Sn4C3Ge (R3m)

This crystal was derived from Si4C3Ge (R3m; itself made from SiC by substitution) by replacing Si by Sn.

Structure relaxed by rev-vdW-DF2 in the program VASP.

Computing times, on virtual CPUs of a shared server
Method | k-points | One run
rev-vdW-DF2 (VASP) | 12×12×12 | 2.1 min on 12 CPUs
One run is the wall time to compute the 8-atom cell from scratch, at fixed geometry with those k-points, plus any analysis of its bands, orbitals and charges, which differs between methods.

The density of states is a broadened average over interpolated bands, and can be 20% or more from the value at the Fermi level itself. The formation energy's elemental references include diamond-cubic C.

data_Sn4C3Ge
_symmetry_space_group_name_H-M 'R3m'
_symmetry_Int_Tables_number 160
_cell_length_a 3.712
_cell_length_b 3.712
_cell_length_c 38.236
_cell_angle_alpha 90
_cell_angle_beta 90
_cell_angle_gamma 120
loop_
_atom_site_label
_atom_site_fract_x
_atom_site_fract_y
_atom_site_fract_z
C1 0 0 0.0002
C2 0 0 0.7426
C3 0 0 0.2575
Sn1 0 0 0.0579
Sn2 0 0 0.8002
Sn3 0 0 0.5731
Sn4 0 0 0.3156
Ge1 0 0 0.5031

In rev-vdW-DF2 it is unstable against its elements.

Property | rev-vdW-DF2
Formation energy (eV/atom) | 0.750
Volume per atom (Å³) | 19.01
Density of states at E_F (states/eV per atom) | 0.22

It has no band gap in rev-vdW-DF2.